Relaxed structures: CaHgGeSb2

The amount of Sc in CaHgGeSb2 was varied, by putting it in place of one Ca atom in cells of 40 and 20 atoms. In each cell the atoms and the lattice relaxed.

CaHgGeSb2 (P-6m2), relaxed in optB88-vdW (Quantum ESPRESSO) (doubtful: it relaxed to a cell whose proportions differ from the given one's by over 8%):
{"group": "P-6m2", "cell": {"a": 4.448, "c": 18.184}, "sites": [["Ca", "2g", 0, 0, 0.2583], ["Ge", "2i", "2/3", "1/3", 0.0771], ["Hg", "2h", "1/3", "2/3", 0.4229], ["Sb", "2h", "1/3", "2/3", 0.1456], ["Sb", "2i", "2/3", "1/3", 0.3592]]}

CaHgGeSb2 (P-6m2), relaxed in LDA (CP2K):
{"group": "P-6m2", "cell": {"a": 4.47, "c": 16.707}, "sites": [["Ca", "2g", 0, 0, 0.2596], ["Ge", "2i", "2/3", "1/3", 0.0763], ["Hg", "2h", "1/3", "2/3", 0.4175], ["Sb", "2h", "1/3", "2/3", 0.1369], ["Sb", "2i", "2/3", "1/3", 0.3591]]}

Sc substituting for Ca in CaHgGeSb2 (P-6m2), 12.5% Sc, relaxed in r2SCAN (VASP) (doubtful: the cells may differ in a second way, such as a distortion that only some of them made, so their differences needn't come from the stated change):
{"group": "P3m1", "cell": {"a": 9.078, "c": 16.643}, "sites": [["Ca", "1a", 0, 0, 0.2266], ["Ca", "3d", 0.002, 0.501, 0.7567], ["Ca", "3d", 0.0039, 0.5019, 0.2538], ["Ge", "1b", "1/3", "2/3", 0.0168], ["Ge", "1b", "1/3", "2/3", 0.8685], ["Ge", "3d", 0.32, 0.16, 0.0996], ["Ge", "3d", 0.3273, 0.1637, 0.9469], ["Hg", "1c", "2/3", "1/3", 0.3897], ["Hg", "1c", "2/3", "1/3", 0.5578], ["Hg", "3d", 0.1642, 0.3284, 0.5942], ["Hg", "3d", 0.1673, 0.3347, 0.4233], ["Sb", "1b", "1/3", "2/3", 0.3665], ["Sb", "1b", "1/3", "2/3", 0.6462], ["Sb", "1c", "2/3", "1/3", 0.1311], ["Sb", "1c", "2/3", "1/3", 0.8898], ["Sb", "3d", 0.1367, 0.2734, 0.865], ["Sb", "3d", 0.1992, 0.3984, 0.1147], ["Sb", "3d", 0.3153, 0.1577, 0.3538], ["Sb", "3d", 0.3417, 0.1709, 0.6513], ["Sc", "1a", 0, 0, 0.729]]}

Sc substituting for Ca in CaHgGeSb2 (P-6m2), 12.5% Sc, relaxed in PBEsol (VASP) (doubtful: the cells may differ in a second way, such as a distortion that only some of them made, so their differences needn't come from the stated change):
{"group": "P3m1", "cell": {"a": 9.005, "c": 16.244}, "sites": [["Ca", "1a", 0, 0, 0.2308], ["Ca", "3d", 0.5027, 0.0054, 0.7602], ["Ca", "3d", 0.5087, 0.0173, 0.2485], ["Ge", "1b", "1/3", "2/3", 0.0089], ["Ge", "1b", "1/3", "2/3", 0.8579], ["Ge", "3d", 0.3115, 0.1558, 0.1095], ["Ge", "3d", 0.3232, 0.1616, 0.9519], ["Hg", "1c", "2/3", "1/3", 0.3852], ["Hg", "1c", "2/3", "1/3", 0.5573], ["Hg", "3d", 0.1629, 0.3259, 0.5959], ["Hg", "3d", 0.1767, 0.3535, 0.4238], ["Sb", "1b", "1/3", "2/3", 0.3433], ["Sb", "1b", "1/3", "2/3", 0.6453], ["Sb", "1c", "2/3", "1/3", 0.1124], ["Sb", "1c", "2/3", "1/3", 0.896], ["Sb", "3d", 0.1351, 0.2702, 0.8626], ["Sb", "3d", 0.2024, 0.4047, 0.1145], ["Sb", "3d", 0.3127, 0.1563, 0.3613], ["Sb", "3d", 0.3467, 0.1733, 0.6509], ["Sc", "1a", 0, 0, 0.7259]]}

Sc substituting for Ca in CaHgGeSb2 (P-6m2), 12.5% Sc, relaxed in LDA (CP2K) (doubtful: the cells may differ in a second way, such as a distortion that only some of them made, so their differences needn't come from the stated change):
{"group": "P3m1", "cell": {"a": 8.931, "c": 16.081}, "sites": [["Ca", "1a", 0, 0, 0.2302], ["Ca", "3d", 0.5021, 0.0042, 0.7589], ["Ca", "3d", 0.5069, 0.0137, 0.25], ["Ge", "1b", "1/3", "2/3", 0.0112], ["Ge", "1b", "1/3", "2/3", 0.8604], ["Ge", "3d", 0.3122, 0.1561, 0.1075], ["Ge", "3d", 0.3237, 0.1619, 0.9507], ["Hg", "1c", "2/3", "1/3", 0.3874], ["Hg", "1c", "2/3", "1/3", 0.5588], ["Hg", "3d", 0.1632, 0.3263, 0.5948], ["Hg", "3d", 0.1749, 0.3499, 0.4239], ["Sb", "1b", "1/3", "2/3", 0.3461], ["Sb", "1b", "1/3", "2/3", 0.6468], ["Sb", "1c", "2/3", "1/3", 0.1187], ["Sb", "1c", "2/3", "1/3", 0.8936], ["Sb", "3d", 0.136, 0.272, 0.862], ["Sb", "3d", 0.2014, 0.4027, 0.1158], ["Sb", "3d", 0.3132, 0.1566, 0.3585], ["Sb", "3d", 0.3459, 0.1729, 0.6516], ["Sc", "1a", 0, 0, 0.7259]]}

Sc substituting for Ca in CaHgGeSb2 (P-6m2), 25% Sc, relaxed in r2SCAN (VASP):
20
Lattice="2.1637 3.7476 0 -4.3273 0 0 0 0 37.6229" pbc="T T T"
Ge 0 2.498 1.442
Sb -2.164 1.249 2.707
Ca 0 0 4.896
Sb 0 2.498 6.839
Hg -2.164 1.249 8.168
Hg -2.164 1.249 10.873
Sb 0 2.498 12.576
Sc 0 0 14.045
Sb -2.164 1.249 15.949
Ge 0 2.498 17.256
Ge 0 2.498 20.108
Sb -2.164 1.249 21.375
Ca 0 0 23.564
Sb 0 2.498 25.508
Hg -2.164 1.249 26.779
Hg -2.164 1.249 29.524
Sb 0 2.498 30.79
Ca 0 0 32.746
Sb -2.164 1.249 34.906
Ge 0 2.498 36.177

Sc substituting for Ca in CaHgGeSb2 (P-6m2), 25% Sc, relaxed in PBEsol (VASP):
20
Lattice="2.1411 3.7085 0 -4.2822 0 0 0 0 37.2037" pbc="T T T"
Ge 0 2.472 1.437
Sb -2.141 1.236 2.71
Ca 0 0 4.846
Sb 0 2.472 6.786
Hg -2.141 1.236 8.126
Hg -2.141 1.236 10.818
Sb 0 2.472 12.417
Sc 0 0 13.895
Sb -2.141 1.236 15.714
Ge 0 2.472 17.026
Ge 0 2.472 19.835
Sb -2.141 1.236 21.108
Ca 0 0 23.243
Sb 0 2.472 25.182
Hg -2.141 1.236 26.471
Hg -2.141 1.236 29.187
Sb 0 2.472 30.473
Ca 0 0 32.421
Sb -2.141 1.236 34.532
Ge 0 2.472 35.811

Sc substituting for Ca in CaHgGeSb2 (P-6m2), 25% Sc, relaxed in optB88-vdW (Quantum ESPRESSO):
20
Lattice="2.1265 3.6833 0 -4.2531 0 0 0 0 38.8443" pbc="T T T"
Ge 0 2.456 1.563
Sb -2.127 1.228 2.883
Ca 0 0 5.015
Sb 0 2.456 7.009
Hg -2.127 1.228 8.518
Hg -2.127 1.228 11.226
Sb 0 2.456 12.998
Sc 0 0 14.502
Sb -2.127 1.228 16.392
Ge 0 2.456 17.753
Ge 0 2.456 20.637
Sb -2.127 1.228 21.949
Ca 0 0 24.112
Sb 0 2.456 26.108
Hg -2.127 1.228 27.706
Hg -2.127 1.228 30.411
Sb 0 2.456 32.008
Ca 0 0 34.016
Sb -2.127 1.228 36.161
Ge 0 2.456 37.478

Sc substituting for Ca in CaHgGeSb2 (P-6m2), 25% Sc, relaxed in LDA (CP2K):
20
Lattice="2.1235 3.678 0 -4.247 0 0 0 0 36.7163" pbc="T T T"
Ge 0 2.452 1.423
Sb -2.124 1.226 2.69
Ca 0 0 4.794
Sb 0 2.452 6.677
Hg -2.124 1.226 8.005
Hg -2.124 1.226 10.668
Sb 0 2.452 12.238
Sc 0 0 13.694
Sb -2.124 1.226 15.5
Ge 0 2.452 16.808
Ge 0 2.452 19.579
Sb -2.124 1.226 20.846
Ca 0 0 22.948
Sb 0 2.452 24.835
Hg -2.124 1.226 26.127
Hg -2.124 1.226 28.81
Sb 0 2.452 30.1
Ca 0 0 31.997
Sb -2.124 1.226 34.077
Ge 0 2.452 35.348
